Relaxed structures from a DFT study of Be on Mg's site in MgO (Fm-3m)

They can include metastable forms and reference structures, such as a clean host or a free molecule. Learned potentials proposed many of the starting structures, and made any amorphous part.

A periodic cell (BeMg38O39), relaxed in r2SCAN:
78
Lattice="-6.306 4.204 6.306 -6.306 -6.306 4.204 6.306 4.204 6.306" pbc="T T T"
O 0.035 0.035 1.956
O -2.094 -2.094 2.108
Mg -2.098 0.006 2.059
Mg -4.17 -4.172 4.21
O -4.211 -2.105 4.208
Mg -2.094 -2.088 4.197
Mg -4.205 0.008 4.203
O -2.084 0.008 4.183
Mg 0.004 0.007 4.214
O -4.2 2.112 4.213
Mg -2.113 2.106 4.21
O 0.001 2.097 4.201
Mg 2.121 2.118 4.22
Be -6.012 -6.007 4.501
Mg -6.302 -4.173 6.339
O -4.195 -4.196 6.316
O -6.306 -2.11 6.301
Mg -4.185 -2.094 6.322
O -2.097 -2.094 6.297
Mg -6.304 -0.004 6.305
O -4.193 -0.005 6.305
Mg -2.101 0.002 6.311
O 0 0.012 6.299
O -6.296 2.052 6.316
Mg -4.246 2.107 6.312
O -2.12 2.121 6.312
Mg 0.002 2.099 6.316
O 2.1 2.101 6.311
Mg -2.092 4.207 6.312
O -0.004 4.198 6.313
Mg 2.098 4.206 6.309
O -8.427 -2.1 8.43
Mg -6.304 -2.098 8.417
O -4.205 -2.098 8.409
Mg -8.405 0.005 8.4
O -6.306 -0.011 8.414
Mg -4.197 -0.003 8.412
O -2.092 0.004 8.418
Mg 0.006 -0.042 8.414
Mg -6.3 2.106 8.364
O -4.197 2.111 8.413
Mg -2.097 2.091 8.414
O 0.001 2.082 8.428
Mg 2.107 2.106 8.402
Mg -4.17 4.209 8.44
O -2.103 4.205 8.404
Mg 0.004 4.214 8.42
O 2.096 4.207 8.418
Mg -2.052 -2.096 8.457
O -10.657 -2.068 10.545
O -2.148 -2.093 10.52
O 0.035 -0.148 10.546
O -8.41 -0.005 10.512
Mg -6.302 0.007 10.507
O -4.21 0.009 10.512
Mg -2.098 -0.043 10.517
O -6.304 2.127 10.483
Mg -4.199 2.096 10.51
O -2.081 2.084 10.513
Mg 0.004 2.114 10.512
O -4.207 4.208 10.504
Mg -2.088 4.213 10.525
O 0.001 4.202 10.509
O -2.095 6.31 10.515
Mg 0.005 6.355 10.558
Mg -8.393 0.017 12.627
O -6.305 0.004 12.605
Mg -4.21 0.004 12.617
O -2.094 0.006 12.619
Mg -6.304 2.107 12.605
O -4.199 2.108 12.603
Mg -2.113 2.103 12.616
Mg -4.196 4.213 12.616
O -2.103 4.199 12.614
Mg -2.053 6.354 12.616
O -6.296 2.112 14.666
Mg -4.248 2.108 14.72
O -4.199 4.209 14.727

A periodic cell (BeMg38O39, charge +2), relaxed in r2SCAN:
78
Lattice="-6.306 4.204 6.306 -6.306 -6.306 4.204 6.306 4.204 6.306" pbc="T T T"
O -2.098 -2.076 2.089
O 0.067 -0.056 2.101
Mg -2.087 0.016 2.154
Mg -4.042 -4.204 4.205
O -4.258 -2.134 4.194
Mg -2.096 -2.08 4.195
Mg -4.194 0.048 4.198
O -2.101 0.016 4.195
Mg 0.017 0.003 4.222
O -4.197 2.127 4.213
Mg -2.115 2.13 4.216
O 0.005 2.109 4.219
Mg 2.121 2.133 4.223
O -4.252 -4.205 6.257
O -6.31 -2.148 6.25
Mg -4.21 -2.103 6.296
O -2.133 -2.093 6.257
Mg -6.291 0.019 6.318
O -4.224 0.013 6.293
Mg -2.111 0.011 6.282
O 0.009 0.034 6.265
Mg -4.176 2.096 6.309
O -2.11 2.127 6.309
Mg -0.005 2.102 6.309
O 2.155 2.163 6.32
Mg -2.074 4.202 6.305
O -0.019 4.196 6.306
Mg -6.33 -4.249 6.418
O -6.272 2.309 6.363
O -4.351 4.236 6.365
Be -5.953 3.939 6.716
Mg -2.04 -2.078 8.326
Mg -0.034 -0.094 8.286
O -8.429 -2.085 8.419
Mg -6.317 -2.099 8.403
O -4.183 -2.09 8.427
Mg -8.398 0.001 8.399
O -6.3 0.001 8.385
Mg -4.199 0.004 8.387
O -2.102 0.016 8.4
O -4.181 2.106 8.418
Mg -2.09 2.108 8.398
Mg 2.094 2.108 8.408
O -2.096 4.224 8.409
Mg -0.004 4.248 8.403
O 2.123 4.218 8.382
Mg -6.29 2.077 8.458
O -0.002 2.066 8.461
Mg -4.15 4.211 8.471
Mg -4.327 -2.073 10.507
O -1.908 -1.912 10.5
O -0.601 -1.079 10.471
O -8.381 -0.002 10.496
Mg -6.308 0.008 10.503
O -4.224 0.001 10.5
Mg -2.252 0.117 10.503
O -6.302 2.109 10.497
Mg -4.209 2.136 10.505
O -2.044 2.107 10.507
Mg 0.005 2.323 10.504
O -4.178 4.233 10.521
Mg -2.096 4.254 10.519
O 0.007 4.299 10.53
O -2.092 6.352 10.53
Mg 0.015 6.404 10.499
Mg -6.292 2.095 12.535
Mg -8.377 0.023 12.613
O -6.3 -0.006 12.576
Mg -4.215 0.023 12.621
O -2.088 0.007 12.601
O -4.168 2.121 12.57
Mg -2.104 2.115 12.623
Mg -4.192 4.215 12.606
O -2.07 4.231 12.619
Mg -2.051 6.291 12.619
O -6.298 2.094 14.494
Mg -4.269 2.108 14.694
O -4.252 4.202 14.766

A periodic cell (BeMg38O39), relaxed in r2SCAN:
78
Lattice="-6.306 4.204 6.306 -6.306 -6.306 4.204 6.306 4.204 6.306" pbc="T T T"
O 0.026 -0.003 1.949
O -2.101 -2.097 2.102
Mg -2.102 0.002 2.059
Mg -4.219 -4.204 4.205
O -4.214 -2.103 4.205
Mg -2.108 -2.099 4.196
Mg -4.205 0.008 4.196
O -2.088 0.002 4.183
Mg 0 0.002 4.215
O -4.2 2.107 4.205
Mg -2.107 2.102 4.195
O -0.002 2.088 4.188
Mg 2.107 2.111 4.205
Mg -6.304 -4.206 6.29
O -4.2 -4.207 6.308
O -6.309 -2.106 6.297
Mg -4.2 -2.099 6.311
O -2.106 -2.096 6.297
Mg -6.307 0.01 6.301
O -4.209 0.01 6.301
Mg -2.101 -0.002 6.31
O -0.003 0.005 6.302
Mg -4.211 2.104 6.305
O -2.112 2.114 6.304
Mg -0.001 2.096 6.313
O 2.094 2.1 6.304
O -6.289 2.212 6.32
O -4.332 4.205 6.328
O 4.166 4.206 6.311
Be -6.07 4.194 6.552
O -8.424 -2.1 8.418
Mg -6.308 -2.102 8.399
O -4.21 -2.1 8.402
Mg -2.061 -2.1 8.447
Mg -8.414 0.005 8.402
O -6.309 0.007 8.396
Mg -4.197 -0.003 8.41
O -2.101 0 8.408
Mg 0.002 -0.048 8.433
Mg -6.304 2.103 8.394
O -4.198 2.104 8.41
Mg -2.096 2.091 8.414
O -0.003 2.092 8.421
Mg 2.096 2.101 8.403
Mg -4.18 4.204 8.427
O -2.105 4.205 8.4
Mg -0.001 4.211 8.414
O 2.092 4.205 8.411
Mg -8.403 -2.1 10.508
O -6.311 -2.105 10.503
Mg -4.212 -2.101 10.506
O 0.013 -0.107 10.525
O -8.422 -0.01 10.507
Mg -6.309 0.003 10.504
O -4.212 0.004 10.507
Mg -2.078 -0.047 10.51
O -6.308 2.119 10.489
Mg -4.195 2.094 10.508
O -2.089 2.095 10.511
Mg -0.001 2.101 10.511
O -4.212 4.203 10.501
Mg -2.094 4.213 10.516
O -0.001 4.225 10.519
O -2.1 6.307 10.511
Mg 0.002 6.357 10.531
Mg -8.405 0.013 12.616
O -6.309 0.004 12.601
Mg -4.206 0.003 12.608
O -2.099 -0.001 12.612
Mg -6.309 2.106 12.604
O -4.2 2.109 12.602
Mg -2.106 2.101 12.609
Mg -4.203 4.211 12.614
O -2.094 4.22 12.61
Mg -2.082 6.356 12.611
O -6.299 2.102 14.681
Mg -4.243 2.104 14.716
O -4.201 4.203 14.717

A periodic cell (BeMg38O39), relaxed in r2SCAN:
78
Lattice="-6.306 4.204 6.306 -6.306 -6.306 4.204 6.306 4.204 6.306" pbc="T T T"
O 0 0.001 1.986
O -2.1 -2.105 2.097
Mg -2.083 -0.003 2.078
Mg -4.221 -4.229 4.2
O -4.211 -2.113 4.201
Mg -2.103 -2.108 4.195
Mg -4.202 0.001 4.197
O -2.093 -0.004 4.19
Mg 0.001 -0.005 4.197
O -4.203 2.099 4.199
Mg -2.107 2.1 4.198
O 0.001 2.089 4.193
Mg 2.109 2.1 4.198
Be -6.326 -6.25 4.256
Mg -6.305 -4.222 6.287
O -4.204 -4.205 6.303
O -6.305 -2.115 6.297
Mg -4.199 -2.107 6.306
O -2.095 -2.101 6.304
Mg -6.305 0 6.298
O -4.208 0.001 6.299
Mg -2.104 0.002 6.303
O 0.002 -0.003 6.307
Mg -4.232 2.125 6.301
O -2.109 2.107 6.3
Mg 0.001 2.097 6.307
O 2.112 2.109 6.301
O -6.307 2.164 6.303
Mg -2.105 4.201 6.301
O 0.002 4.2 6.302
Mg 2.107 4.201 6.301
O -8.415 -2.104 8.412
Mg -6.305 -2.108 8.402
O -4.193 -2.104 8.413
Mg -2.073 -2.103 8.425
Mg -8.41 -0.002 8.402
O -6.304 -0.001 8.396
Mg -4.2 0 8.401
O -2.1 -0.001 8.403
Mg 0.001 -0.027 8.423
Mg -6.305 2.117 8.375
O -4.203 2.099 8.405
Mg -2.104 2.097 8.402
O 0.001 2.091 8.415
Mg 2.106 2.096 8.403
Mg -4.221 4.201 8.38
O -2.107 4.201 8.396
Mg 0.001 4.207 8.407
O 2.111 4.201 8.395
O -10.602 -2.101 10.509
O -1.991 -2.101 10.51
O -0.001 -0.109 10.51
O -8.413 -0.01 10.506
Mg -6.304 0 10.5
O -4.195 -0.011 10.505
Mg -2.084 -0.02 10.507
O -6.305 2.106 10.492
Mg -4.202 2.096 10.501
O -2.093 2.092 10.508
Mg 0.002 2.098 10.508
O -4.211 4.199 10.495
Mg -2.102 4.206 10.501
O 0.002 4.208 10.507
O -2.102 6.303 10.505
Mg 0.001 6.333 10.533
Mg -8.408 -0.001 12.611
O -6.305 0.006 12.61
Mg -4.201 -0.001 12.611
O -2.1 0 12.609
Mg -6.305 2.103 12.609
O -4.208 2.103 12.611
Mg -2.105 2.098 12.613
Mg -4.2 4.205 12.61
O -2.097 4.205 12.604
Mg -2.073 6.324 12.607
Mg -4.231 2.101 14.734
O -4.203 4.204 14.709
O -6.306 2.104 14.777

A periodic cell (BeMg79O80), relaxed in r2SCAN:
160
Lattice="-4.204 8.408 8.408 -8.408 8.408 -4.204 -4.204 -8.408 8.408" pbc="T T T"
O -8.371 8.444 -2.251
Mg -8.405 6.308 -2.152
O -6.303 6.314 -2.101
O -4.213 2.107 0.003
Mg -2.1 2.052 0.002
O -10.507 4.207 -0.001
Mg -8.407 4.208 -0.008
O -6.307 4.206 0
Mg -4.2 4.195 -0.001
O -8.403 6.327 -0.023
Mg -6.305 6.301 -0.003
O -10.487 8.411 -0.024
Mg -8.405 8.409 0.013
Mg -6.308 0 2.105
O -4.212 0.001 2.109
Mg -2.099 0.002 2.052
O -10.508 2.105 2.11
Mg -8.411 2.102 2.097
O -6.311 2.102 2.105
Mg -4.204 2.1 2.1
O -2.091 2.103 2.103
Mg -10.509 4.204 2.095
O -8.409 4.208 2.1
Mg -6.304 4.205 2.102
O -4.201 4.202 2.1
O -10.507 6.306 2.097
Mg -8.405 6.308 2.102
O -6.307 6.307 2.097
Mg -10.505 8.408 2.101
O -8.406 8.409 2.1
Mg -6.304 8.409 2.106
O -10.504 10.507 2.098
Mg -8.406 10.512 2.109
Mg -10.516 12.616 2.107
Mg -6.304 -2.102 4.205
O -4.199 -2.105 4.206
Mg -2.095 -2.098 4.191
O -10.657 0.036 4.239
Mg -8.394 0.001 4.206
O -6.307 0 4.208
Mg -4.197 -0.001 4.196
O -12.576 1.954 4.239
Mg -10.476 2.136 4.204
O -8.412 2.095 4.207
Mg -6.3 2.105 4.205
O -4.2 2.1 4.201
Mg -2.104 2.102 4.202
Mg -12.608 4.218 4.205
O -10.516 4.201 4.206
Mg -8.397 4.214 4.205
O -6.306 4.203 4.203
Mg -4.202 4.212 4.211
O -12.608 6.306 4.201
Mg -10.504 6.312 4.204
O -8.407 6.304 4.204
Mg -6.297 6.313 4.212
O -4.201 6.301 4.196
Mg -12.608 8.41 4.202
O -10.508 8.408 4.202
Mg -8.398 8.408 4.214
O -6.309 8.409 4.198
O -12.609 10.505 4.201
Mg -10.505 10.508 4.205
O -8.403 10.51 4.206
O -10.503 12.603 4.207
O -12.605 14.654 4.209
Be -12.298 0.316 4.518
O -8.404 -4.205 6.308
Mg -6.3 -4.216 6.31
O -4.198 -4.225 6.325
Mg -8.407 -2.109 6.305
O -6.303 -2.106 6.306
Mg -4.199 -2.103 6.303
Mg -10.476 0.001 6.338
O -8.411 0.002 6.298
Mg -6.298 0 6.306
O -4.197 -0.001 6.299
Mg -12.61 2.136 6.339
O -10.501 2.11 6.312
Mg -8.398 2.112 6.314
O -6.304 2.1 6.304
Mg -4.2 2.104 6.303
O -12.606 4.2 6.298
Mg -10.499 4.213 6.314
O -8.405 4.206 6.303
Mg -6.295 4.214 6.312
O -4.2 4.198 6.3
Mg -12.611 6.311 6.308
O -10.511 6.305 6.306
Mg -8.397 6.315 6.314
O -6.303 6.308 6.307
Mg -4.205 6.35 6.35
O -12.61 8.407 6.303
Mg -10.509 8.408 6.307
O -8.413 8.409 6.304
Mg -12.611 10.509 6.306
O -10.51 10.508 6.308
Mg -8.403 10.502 6.31
O -12.609 12.603 6.311
Mg -10.51 12.609 6.305
Mg -6.26 8.406 6.35
O -6.284 -4.226 8.411
O -8.403 -2.105 8.405
Mg -6.302 -2.104 8.406
O -10.516 0.003 8.402
Mg -8.399 -0.001 8.414
O -6.304 -0.001 8.403
O -12.606 2.094 8.403
Mg -10.5 2.111 8.415
O -8.406 2.101 8.409
Mg -6.302 2.105 8.408
O -14.707 4.204 8.408
Mg -12.612 4.213 8.418
O -10.512 4.206 8.411
Mg -8.397 4.216 8.41
O -6.309 4.199 8.408
Mg -4.206 4.197 8.404
O -12.614 6.307 8.411
Mg -10.511 6.308 8.412
O -8.415 6.303 8.411
Mg -6.261 6.351 8.405
Mg -12.62 8.408 8.412
O -10.52 8.408 8.415
Mg -8.415 8.404 8.406
O -6.364 8.414 8.413
O -12.613 10.509 8.411
Mg -10.512 10.51 8.409
Mg -6.308 -4.206 10.51
Mg -8.407 -2.105 10.51
O -6.302 -2.106 10.505
O -8.408 -0.001 10.503
Mg -6.303 0 10.509
O -10.51 2.104 10.508
Mg -8.405 2.106 10.51
O -6.304 2.101 10.507
O -12.612 4.206 10.512
Mg -10.509 4.208 10.514
O -8.407 4.208 10.511
Mg -6.302 4.209 10.502
O -14.714 6.314 10.518
Mg -12.624 6.311 10.517
O -10.517 6.309 10.516
Mg -8.403 6.309 10.504
O -6.296 6.315 10.509
Mg -14.762 8.41 10.512
O -12.635 8.412 10.532
Mg -6.313 -2.099 12.616
Mg -8.411 -0.004 12.605
O -6.301 0.002 12.602
Mg -10.505 2.096 12.618
O -8.405 2.109 12.603
Mg -6.306 2.102 12.609
Mg -12.617 4.206 12.615
O -10.511 4.207 12.616
Mg -8.405 4.199 12.613
Mg -14.762 6.307 12.614
O -12.633 6.326 12.618
O -8.401 0.006 14.654
O -10.5 2.101 14.723
Mg -8.405 2.053 14.715

A periodic cell (BeMg38O39), relaxed in HSE06:
78
Lattice="-6.306 4.204 6.306 -6.306 -6.306 4.204 6.306 4.204 6.306" pbc="T T T"
O 0.043 0.042 1.946
O -2.094 -2.091 2.103
Mg -2.1 0.009 2.052
Mg -4.161 -4.164 4.208
O -4.211 -2.105 4.204
Mg -2.091 -2.086 4.192
Mg -4.203 0.011 4.202
O -2.084 0.01 4.183
Mg 0.004 0.008 4.232
O -4.205 2.114 4.214
Mg -2.116 2.107 4.209
O 0 2.098 4.203
Mg 2.12 2.117 4.218
Be -5.951 -5.951 4.561
Mg -6.305 -4.165 6.347
O -4.192 -4.194 6.317
O -6.305 -2.109 6.301
Mg -4.183 -2.096 6.32
O -2.099 -2.094 6.29
Mg -6.307 -0.002 6.307
O -4.191 -0.007 6.307
Mg -2.102 0 6.313
O -0.001 0.013 6.301
O -6.3 2.029 6.313
Mg -4.255 2.105 6.313
O -2.12 2.121 6.312
Mg 0.003 2.098 6.32
O 2.096 2.096 6.309
Mg -2.072 4.206 6.311
O -0.001 4.197 6.312
Mg 2.097 4.201 6.306
O -8.427 -2.101 8.432
Mg -6.303 -2.096 8.417
O -4.21 -2.102 8.406
Mg 0.006 -0.053 8.415
Mg -8.408 0.003 8.399
O -6.308 -0.011 8.415
Mg -4.199 -0.009 8.413
O -2.092 -0.002 8.418
Mg -6.3 2.107 8.355
O -4.198 2.107 8.41
Mg -2.098 2.088 8.415
O -0.001 2.079 8.431
Mg 2.103 2.105 8.4
Mg -4.16 4.208 8.447
O -2.102 4.205 8.402
Mg 0.006 4.216 8.42
O 2.094 4.207 8.418
Mg -2.049 -2.1 8.459
O -2.177 -2.096 10.517
Mg -2.099 -0.051 10.516
O -8.408 -0.007 10.511
Mg -6.3 0.008 10.507
O -4.212 0.007 10.511
O -6.304 2.128 10.48
Mg -4.199 2.095 10.506
O -2.079 2.083 10.512
Mg 0.003 2.132 10.513
O -4.206 4.208 10.502
Mg -2.087 4.214 10.524
O 0.001 4.203 10.507
O -2.094 6.308 10.516
O -10.666 -2.061 10.552
O 0.042 -0.157 10.553
Mg 0.002 6.36 10.562
Mg -8.393 0.018 12.626
O -6.31 0.002 12.602
Mg -4.217 0.005 12.614
O -2.101 0.005 12.616
Mg -6.308 2.104 12.604
O -4.2 2.107 12.599
Mg -2.113 2.099 12.614
Mg -4.194 4.212 12.616
O -2.108 4.193 12.613
Mg -2.051 6.356 12.616
O -6.3 2.109 14.639
Mg -4.256 2.109 14.717
O -4.201 4.207 14.723

A periodic cell (BeMg38O39, charge +1, net moment 1 μB), relaxed in HSE06:
78
Lattice="-6.306 4.204 6.306 -6.306 -6.306 4.204 6.306 4.204 6.306" pbc="T T T"
O 0.032 0.036 1.924
O -2.095 -2.084 2.096
Mg -2.096 0.006 2.124
Mg -4.151 -4.148 4.203
O -4.213 -2.097 4.2
Mg -2.092 -2.087 4.196
Mg -4.207 0.013 4.212
O -2.082 0.01 4.187
Mg 0.009 0.008 4.239
O -4.205 2.111 4.214
Mg -2.117 2.113 4.215
O -0.001 2.097 4.205
Mg 2.116 2.114 4.214
Be -5.884 -5.96 4.551
Mg -6.306 -4.168 6.345
O -4.199 -4.195 6.313
O -6.305 -2.113 6.3
Mg -4.194 -2.095 6.31
O -2.103 -2.095 6.288
Mg -6.302 -0.012 6.308
O -4.198 -0.005 6.311
Mg -2.106 0.007 6.309
O 0.001 0.012 6.305
O -6.315 2.054 6.312
Mg -4.247 2.103 6.314
O -2.126 2.116 6.314
Mg -0.02 2.091 6.32
O 2.112 2.124 6.31
Mg -2.103 4.207 6.312
O -0.031 4.198 6.311
Mg 1.975 4.202 6.304
O 4.18 4.198 6.299
O -8.433 -2.102 8.425
Mg -6.326 -2.098 8.408
O -4.193 -2.1 8.432
Mg -2.064 -2.101 8.368
Mg -8.408 -0.002 8.405
O -6.306 -0.012 8.414
Mg -4.199 -0.001 8.409
O -2.094 -0.006 8.425
Mg 0.004 -0.047 8.415
Mg -6.302 2.107 8.36
O -4.2 2.11 8.415
Mg -2.098 2.093 8.408
O 0.001 2.084 8.429
Mg 2.103 2.104 8.402
O -2.105 4.206 8.41
Mg -0.015 4.216 8.425
O 2.113 4.208 8.386
Mg -4.15 4.205 8.463
O 0.032 -0.178 10.545
O -8.411 0.002 10.509
Mg -6.321 0.016 10.504
O -4.193 -0.023 10.51
Mg -2.095 0.023 10.514
O -6.301 2.126 10.479
Mg -4.204 2.103 10.509
O -2.08 2.088 10.512
Mg 0.008 2.139 10.51
O -4.209 4.211 10.51
Mg -2.088 4.209 10.521
O 0.005 4.208 10.506
O -2.101 6.313 10.518
O -10.635 -2.058 10.555
Mg -0.001 6.354 10.556
Mg -8.395 0.009 12.62
O -6.305 0.001 12.599
Mg -4.211 0.006 12.619
O -2.094 -0.006 12.607
Mg -6.304 2.102 12.595
O -4.205 2.1 12.601
Mg -2.116 2.102 12.618
Mg -4.202 4.201 12.619
O -2.108 4.189 12.614
Mg -2.066 6.266 12.611
O -6.315 2.107 14.664
Mg -4.248 2.107 14.714
O -4.202 4.208 14.724

A periodic cell (BeMg38O39, charge +2), relaxed in HSE06:
78
Lattice="-6.306 4.204 6.306 -6.306 -6.306 4.204 6.306 4.204 6.306" pbc="T T T"
O -2.098 -2.077 2.09
O 0.073 -0.057 2.099
Mg -2.083 0.017 2.152
Mg -4.051 -4.207 4.206
O -4.261 -2.136 4.194
Mg -2.1 -2.081 4.193
Mg -4.196 0.048 4.198
O -2.103 0.014 4.195
Mg 0.019 0.003 4.22
O -4.198 2.128 4.213
Mg -2.117 2.132 4.215
O 0.006 2.11 4.217
Mg 2.122 2.137 4.223
O -4.253 -4.202 6.258
O -6.308 -2.15 6.252
Mg -4.212 -2.104 6.293
O -2.133 -2.092 6.255
Mg -6.289 0.013 6.317
O -4.224 0.016 6.293
Mg -2.113 0.013 6.281
O 0.009 0.037 6.262
Mg -4.179 2.1 6.313
O -2.11 2.129 6.307
Mg -0.004 2.103 6.31
O 2.154 2.163 6.319
Mg -2.075 4.2 6.308
O -0.017 4.198 6.304
Mg -6.329 -4.25 6.415
O -6.273 2.317 6.365
O -4.363 4.235 6.368
Be -5.949 3.932 6.725
Mg -2.039 -2.075 8.325
Mg -0.033 -0.091 8.282
O -8.426 -2.084 8.423
Mg -6.314 -2.097 8.401
O -4.185 -2.09 8.426
Mg -8.401 0 8.399
O -6.302 0.002 8.383
Mg -4.197 0.003 8.388
O -2.1 0.016 8.395
O -4.179 2.104 8.421
Mg -2.088 2.108 8.399
Mg 2.093 2.107 8.409
O -2.093 4.227 8.41
Mg -0.001 4.248 8.402
O 2.125 4.219 8.384
Mg -6.29 2.079 8.455
O -0.001 2.067 8.46
Mg -4.148 4.213 8.469
Mg -4.321 -2.074 10.507
O -1.887 -1.909 10.499
O -0.631 -1.122 10.471
O -8.387 -0.004 10.496
Mg -6.31 0.01 10.5
O -4.224 0.002 10.501
Mg -2.252 0.119 10.503
O -6.303 2.109 10.497
Mg -4.208 2.136 10.505
O -2.044 2.107 10.507
Mg 0.004 2.317 10.504
O -4.176 4.235 10.524
Mg -2.095 4.256 10.518
O 0.006 4.296 10.529
O -2.093 6.354 10.531
Mg 0.013 6.408 10.502
Mg -6.291 2.094 12.536
Mg -8.38 0.023 12.614
O -6.302 -0.007 12.574
Mg -4.213 0.023 12.621
O -2.086 0.007 12.605
O -4.165 2.124 12.571
Mg -2.101 2.113 12.622
Mg -4.19 4.217 12.608
O -2.069 4.236 12.62
Mg -2.052 6.294 12.621
O -6.297 2.098 14.489
Mg -4.27 2.111 14.698
O -4.254 4.202 14.766

A periodic cell (BeMg38O39, charge +2), relaxed in DD-RSH-CAM:
78
Lattice="-6.306 4.204 6.306 -6.306 -6.306 4.204 6.306 4.204 6.306" pbc="T T T"
O -2.098 -2.077 2.094
O 0.073 -0.055 2.11
Mg -2.092 0.016 2.154
Mg -4.039 -4.206 4.205
O -4.261 -2.134 4.191
Mg -2.099 -2.076 4.194
O -2.102 0.018 4.194
Mg 0.023 0.004 4.227
Mg -4.195 0.056 4.198
O -4.202 2.133 4.213
Mg -2.122 2.136 4.217
O 0.006 2.112 4.216
Mg 2.127 2.141 4.229
O -4.247 -4.201 6.259
O -6.308 -2.142 6.252
Mg -4.212 -2.108 6.287
O -2.135 -2.094 6.252
Mg -6.286 0.01 6.323
O -4.225 0.02 6.291
Mg -2.116 0.012 6.276
O 0.012 0.039 6.26
Mg -4.183 2.106 6.317
O -2.113 2.131 6.307
Mg -0.007 2.103 6.302
O 2.15 2.162 6.319
Mg -2.063 4.199 6.307
O -0.017 4.199 6.304
Mg -6.323 -4.244 6.432
O -6.273 2.325 6.375
O -4.374 4.239 6.376
Be -5.955 3.933 6.741
Mg -2.035 -2.075 8.323
Mg -0.033 -0.096 8.263
O -8.422 -2.083 8.422
Mg -6.312 -2.095 8.403
O -4.188 -2.09 8.424
Mg -8.396 -0.001 8.398
O -6.301 0.004 8.386
Mg -4.196 0.002 8.387
O -2.097 0.012 8.391
O -4.175 2.103 8.426
Mg -2.086 2.104 8.4
Mg 2.091 2.106 8.409
O -2.096 4.229 8.41
O 2.115 4.222 8.384
Mg -0.007 4.254 8.403
Mg -6.289 2.082 8.46
O -0.002 2.072 8.452
Mg -4.15 4.215 8.471
Mg -4.333 -2.076 10.506
O -1.909 -1.916 10.503
O -0.661 -1.16 10.473
O -8.386 -0.005 10.495
Mg -6.308 0.012 10.502
O -4.22 0 10.5
Mg -2.249 0.104 10.503
O -6.301 2.11 10.498
Mg -4.204 2.136 10.504
O -2.04 2.098 10.506
Mg 0.005 2.325 10.498
O -4.17 4.235 10.522
Mg -2.093 4.259 10.518
O 0.007 4.293 10.533
O -2.089 6.355 10.531
Mg 0.012 6.412 10.502
Mg -6.289 2.091 12.529
Mg -8.374 0.023 12.612
O -6.299 -0.007 12.571
Mg -4.21 0.022 12.62
O -2.081 0.004 12.608
O -4.162 2.122 12.566
Mg -2.099 2.109 12.618
Mg -4.184 4.215 12.6
O -2.063 4.236 12.619
Mg -2.053 6.29 12.627
O -6.296 2.099 14.472
Mg -4.273 2.113 14.694
O -4.254 4.198 14.763

A periodic cell (BeMg38O39), relaxed in DD-RSH-CAM:
78
Lattice="-6.306 4.204 6.306 -6.306 -6.306 4.204 6.306 4.204 6.306" pbc="T T T"
O 0.051 0.054 1.941
Mg -2.11 0.011 2.046
O -2.091 -2.089 2.099
Mg -4.151 -4.15 4.204
O -4.206 -2.103 4.202
Mg -2.084 -2.078 4.188
Mg -4.202 0.011 4.203
O -2.081 0.013 4.179
Mg 0.006 0.01 4.234
O -4.212 2.116 4.219
Mg -2.123 2.108 4.212
O -0.006 2.097 4.204
Mg 2.116 2.12 4.221
Be -5.908 -5.91 4.601
O -4.184 -4.194 6.317
O -6.31 -2.11 6.3
Mg -4.184 -2.095 6.319
O -2.105 -2.096 6.284
Mg -6.309 -0.011 6.306
O -4.188 -0.01 6.307
Mg -2.105 -0.004 6.311
O -0.003 0.014 6.293
O -6.302 2.002 6.313
Mg -4.259 2.1 6.317
O -2.123 2.12 6.315
Mg 0 2.094 6.321
O 2.086 2.092 6.311
Mg -2.065 4.205 6.313
O -0.003 4.194 6.312
Mg 2.089 4.2 6.306
O 4.104 4.209 6.312
Mg -6.302 -4.153 6.359
O -8.431 -2.104 8.433
Mg -6.306 -2.097 8.417
O -4.218 -2.103 8.403
Mg 0.008 -0.057 8.408
Mg -8.404 -0.002 8.397
O -6.306 -0.017 8.415
Mg -4.198 -0.013 8.413
O -2.088 -0.006 8.42
Mg -6.297 2.102 8.352
O -4.195 2.107 8.411
Mg -2.091 2.085 8.416
O 0.002 2.077 8.432
Mg 2.102 2.107 8.399
O -2.103 4.206 8.406
Mg 0.002 4.216 8.421
O 2.083 4.21 8.423
Mg -2.05 -2.101 8.462
Mg -4.149 4.206 8.461
Mg -2.108 -0.057 10.518
O -8.41 -0.005 10.507
Mg -6.305 0.009 10.5
O -4.221 0.011 10.509
O -6.301 2.132 10.478
Mg -4.198 2.094 10.507
O -2.076 2.079 10.509
Mg 0.006 2.134 10.511
O -4.202 4.208 10.505
Mg -2.081 4.213 10.531
O 0.003 4.194 10.504
O -2.097 6.309 10.518
O -10.668 -2.05 10.564
O 0.051 -0.162 10.563
Mg -0.002 6.359 10.563
Mg -8.384 0.021 12.624
O -6.303 -0.003 12.592
Mg -4.213 0.007 12.612
O -2.095 0.005 12.616
Mg -6.312 2.101 12.597
O -4.201 2.106 12.596
Mg -2.12 2.099 12.61
Mg -4.194 4.211 12.614
O -2.112 4.189 12.615
Mg -2.053 6.359 12.616
O -6.302 2.107 14.613
Mg -4.262 2.109 14.714
O -4.198 4.206 14.724
